Relaxed structures: Mg5Zn3O8

In Mg5Zn3O8, one Mg atom in 10 (site 3 of 3) was replaced by Ga or Ag. All runs used one cell of 32 atoms, in which the atoms and the lattice relaxed.

Mg5Zn3O8 (P2/m), relaxed in r2SCAN+rVV10:
{"group": "P2/m", "cell": {"a": 5.17, "b": 2.986, "c": 9.876, "beta": 100.05}, "sites": [["Mg", "1b", 0, 0.5, 0], ["Mg", "2m", 0.2505, 0, 0.2507], ["Mg", "2n", 0.2507, 0.5, 0.7514], ["O", "2m", 0.121, 0, 0.8742], ["O", "2m", 0.376, 0, 0.629], ["O", "2n", 0.1237, 0.5, 0.3717], ["O", "2n", 0.3724, 0.5, 0.1274], ["Zn", "1c", 0, 0, 0.5], ["Zn", "1d", 0.5, 0, 0], ["Zn", "1h", 0.5, 0.5, 0.5]]}

Mg5Zn3O8 (P2/m), relaxed in HSE06:
{"group": "P2/m", "cell": {"a": 5.182, "b": 2.994, "c": 9.905, "beta": 100.05}, "sites": [["Mg", "1b", 0, 0.5, 0], ["Mg", "2m", 0.2504, 0, 0.2504], ["Mg", "2n", 0.2507, 0.5, 0.7515], ["O", "2m", 0.1212, 0, 0.8743], ["O", "2m", 0.3761, 0, 0.6291], ["O", "2n", 0.1237, 0.5, 0.3716], ["O", "2n", 0.3724, 0.5, 0.1273], ["Zn", "1c", 0, 0, 0.5], ["Zn", "1d", 0.5, 0, 0], ["Zn", "1h", 0.5, 0.5, 0.5]]}

Ga substituting for Mg (site 3 of 3) in Mg5Zn3O8 (P2/m), 1 in 10, relaxed in r2SCAN:
32
Lattice="-5.21 3.0102 -0.0001 -5.21 -3.0102 -0.0001 3.4736 0 9.8304" pbc="T T T"
Mg -5.21 -1.505 0.027
Zn -7.807 0.011 0.023
Zn -2.597 -0.011 0.024
Mg -5.214 1.505 0.011
O -3.495 -1.505 1.248
O -6.053 -0.002 1.229
O -0.843 0.002 1.229
O -3.49 1.505 1.244
Mg -6.945 -1.505 2.441
Mg -6.945 1.505 2.437
Mg -4.339 -3.01 2.462
Mg -4.339 0 2.462
O -5.209 -1.505 3.65
O -7.808 0.004 3.626
O -2.598 -0.004 3.626
O -5.213 1.505 3.635
Zn -3.461 -1.505 4.892
Zn -6.083 0.01 4.894
Zn -0.873 -0.01 4.894
Zn -3.47 1.505 4.863
O -1.738 -1.505 6.187
O -4.37 -0.038 6.234
O 0.84 0.038 6.234
O -1.695 1.505 6.225
Mg 0.002 -1.505 7.385
Mg -2.611 0.002 7.36
Ga 0.001 1.505 7.384
Mg -2.611 3.008 7.36
O -3.475 -1.505 8.571
O -6.097 -0.011 8.592
O -0.887 0.011 8.592
O -3.457 1.505 8.582

Ga substituting for Mg (site 3 of 3) in Mg5Zn3O8 (P2/m), 1 in 10, relaxed in PBEsol:
32
Lattice="-5.2172 3.015 -0.0013 -5.2172 -3.015 -0.0013 3.4805 0 9.8295" pbc="T T T"
Mg -5.217 -1.507 0.027
Zn -7.817 0.012 0.023
Zn -2.599 -0.012 0.024
Mg -5.221 1.507 0.009
O -3.498 -1.507 1.248
O -6.06 -0.002 1.23
O -0.843 0.002 1.231
O -3.492 1.507 1.244
Mg -6.954 -1.507 2.44
Mg -6.955 1.507 2.438
Mg -4.343 -3.014 2.466
Mg -4.343 -0.001 2.466
O -7.818 0.003 3.631
O -2.601 -0.003 3.632
O -5.219 1.507 3.64
O -5.215 -1.507 3.653
Zn -3.466 -1.507 4.892
Zn -6.09 0.009 4.893
Zn -0.873 -0.009 4.894
Zn -3.473 1.507 4.861
O -1.739 -1.507 6.18
O -4.374 -0.037 6.222
O 0.843 0.037 6.223
O -1.699 1.507 6.214
Mg 0.004 -1.507 7.381
Mg -2.615 0.002 7.353
Ga 0.001 1.507 7.385
Mg -2.615 3.013 7.353
O -3.48 -1.507 8.568
O -6.104 -0.011 8.586
O -0.886 0.011 8.587
O -3.462 1.507 8.579

Ga substituting for Mg (site 3 of 3) in Mg5Zn3O8 (P2/m), 1 in 10, relaxed in r2SCAN+rVV10:
32
Lattice="-5.1974 3.0026 -0.0006 -5.1974 -3.0026 -0.0006 3.4661 0 9.8051" pbc="T T T"
Mg -5.197 -1.501 0.026
Zn -7.788 0.011 0.023
Zn -2.591 -0.011 0.024
Mg -5.201 1.501 0.011
O -3.487 -1.501 1.244
O -6.038 -0.002 1.226
O -0.841 0.002 1.226
O -3.482 1.501 1.241
Mg -6.929 -1.501 2.434
Mg -6.929 1.501 2.43
Mg -4.328 -3.002 2.456
Mg -4.328 0 2.456
O -5.197 -1.501 3.64
O -7.789 0.004 3.616
O -2.592 -0.004 3.616
O -5.201 1.501 3.625
Zn -3.453 -1.501 4.879
Zn -6.068 0.01 4.881
Zn -0.871 -0.01 4.881
Zn -3.462 1.501 4.853
O -1.733 -1.501 6.171
O -4.357 -0.036 6.215
O 0.84 0.036 6.215
O -1.691 1.501 6.206
Mg -2.604 0.002 7.341
Mg -2.604 3.001 7.341
Mg 0.003 -1.501 7.366
Ga 0.001 1.501 7.364
O -3.463 -1.501 8.549
O -6.082 -0.01 8.569
O -0.884 0.01 8.57
O -3.447 1.501 8.558

Ag substituting for Mg (site 3 of 3) in Mg5Zn3O8 (P2/m), 1 in 10, spin-polarized, relaxed in r2SCAN:
32
Lattice="-5.25 3.0016 -0.0408 -5.25 -3.0016 -0.0408 3.5768 0 9.862" pbc="T T T"
Zn -7.837 -0.012 -0.051
Mg -5.218 -1.501 0.027
Zn -2.587 0.012 -0.01
Mg -5.237 1.501 -0.022
O -3.486 -1.501 1.227
O -6.073 0.01 1.224
O -3.493 1.501 1.222
O -0.823 -0.01 1.265
Mg -4.351 -3 2.43
Mg -6.979 -1.501 2.391
Mg -4.351 -0.002 2.43
Mg -6.978 1.501 2.385
O -5.235 -1.501 3.623
O -7.86 0.015 3.557
O -2.61 -0.015 3.598
O -5.23 1.501 3.621
Zn -3.496 1.501 4.814
Zn -3.464 -1.501 4.862
Zn -6.125 -0.008 4.859
Zn -0.875 0.008 4.899
O -1.886 1.501 6.023
O -4.31 0.048 6.09
O 0.94 -0.048 6.131
O -1.702 -1.501 6.172
Mg -2.574 -2.995 7.357
Mg 0.055 -1.501 7.397
Mg -2.574 -0.006 7.357
Ag 0.045 1.501 7.385
O -0.847 -0.053 8.649
O -6.097 0.053 8.609
O -3.409 1.501 8.553
O -3.258 -1.501 8.688

Ag substituting for Mg (site 3 of 3) in Mg5Zn3O8 (P2/m), 1 in 10, spin-polarized, relaxed in PBEsol:
32
Lattice="-5.2275 3.0166 -0.0078 -5.2275 -3.0166 -0.0078 3.4997 0 9.8398" pbc="T T T"
Zn -7.832 -0.002 -0.001
Zn -2.605 0.002 0.007
Mg -5.223 1.508 0
Mg -5.219 -1.508 0.064
O -3.494 1.508 1.245
O -3.489 -1.508 1.266
O -6.075 0.007 1.255
O -0.847 -0.007 1.263
Mg -6.966 -1.508 2.435
Mg -6.966 1.508 2.43
Mg -4.349 -3.016 2.462
Mg -4.349 -0.001 2.462
O -7.834 0.007 3.621
O -2.606 -0.007 3.629
O -5.228 1.508 3.638
O -5.224 -1.508 3.66
Zn -3.486 1.508 4.835
Zn -3.474 -1.508 4.897
Zn -6.102 0.003 4.896
Zn -0.874 -0.003 4.904
O 0.921 -0.078 6.098
O -4.307 0.078 6.09
O -1.849 1.508 6.073
O -1.735 -1.508 6.179
Mg -2.607 -3.012 7.37
Mg 0.007 -1.508 7.4
Mg -2.607 -0.005 7.37
Ag 0.006 1.508 7.381
O -3.454 1.508 8.573
O -3.355 -1.508 8.67
O -0.917 -0.074 8.671
O -6.144 0.074 8.663

Ag substituting for Mg (site 3 of 3) in Mg5Zn3O8 (P2/m), 1 in 10, spin-polarized, relaxed in r2SCAN+rVV10:
32
Lattice="-5.2337 2.9951 -0.0372 -5.2337 -2.9951 -0.0372 3.5591 0 9.8331" pbc="T T T"
Mg -5.202 -1.498 0.032
Zn -7.814 -0.012 -0.046
Zn -2.581 0.012 -0.009
Mg -5.222 1.498 -0.019
O -3.476 -1.498 1.227
O -6.057 0.01 1.224
O -3.484 1.498 1.222
O -0.823 -0.01 1.262
Mg -4.339 -2.993 2.427
Mg -6.959 -1.498 2.389
Mg -4.339 -0.002 2.427
Mg -6.958 1.498 2.383
O -5.22 -1.498 3.617
O -7.836 0.015 3.554
O -2.602 -0.015 3.591
O -5.216 1.498 3.613
Zn -3.488 1.498 4.802
Zn -3.455 -1.498 4.853
Zn -6.107 -0.008 4.85
Zn -0.873 0.008 4.887
O -1.883 1.498 6.012
O -4.3 0.05 6.075
O 0.934 -0.05 6.112
O -1.702 -1.498 6.157
Mg -2.571 -2.989 7.338
Mg -2.571 -0.006 7.338
Mg 0.05 -1.498 7.377
Ag 0.04 1.498 7.364
O -3.405 1.498 8.532
O -0.851 -0.054 8.628
O -6.085 0.054 8.591
O -3.256 -1.498 8.664

Ag substituting for Mg (site 3 of 3) in Mg5Zn3O8 (P2/m), 1 in 10, spin-polarized, relaxed in HSE06:
32
Lattice="-5.2598 2.9963 -0.0544 -5.2598 -2.9963 -0.0544 3.609 0 9.8758" pbc="T T T"
Zn -7.838 -0.013 -0.068
Mg -5.219 -1.498 0.009
Zn -2.578 0.013 -0.013
Mg -5.242 1.498 -0.032
O -3.487 -1.498 1.21
O -6.076 0.012 1.209
O -3.492 1.498 1.212
O -0.816 -0.012 1.263
Mg -4.353 -2.995 2.418
Mg -6.985 -1.498 2.374
Mg -4.353 -0.002 2.418
Mg -6.984 1.498 2.369
O -7.872 0.018 3.534
O -5.24 -1.498 3.607
O -2.612 -0.018 3.588
O -5.234 1.498 3.613
Zn -6.133 -0.011 4.845
Zn -3.495 1.498 4.808
Zn -3.465 -1.498 4.852
Zn -0.873 0.011 4.899
O -1.886 1.498 6.014
O -4.318 0.028 6.101
O -1.692 -1.498 6.172
O 0.941 -0.028 6.155
Mg -2.561 -2.991 7.351
Mg 0.075 -1.498 7.396
Mg -2.561 -0.006 7.351
Ag 0.063 1.498 7.399
O -3.391 1.498 8.549
O -6.074 0.039 8.587
O -0.814 -0.039 8.641
O -3.225 -1.498 8.691
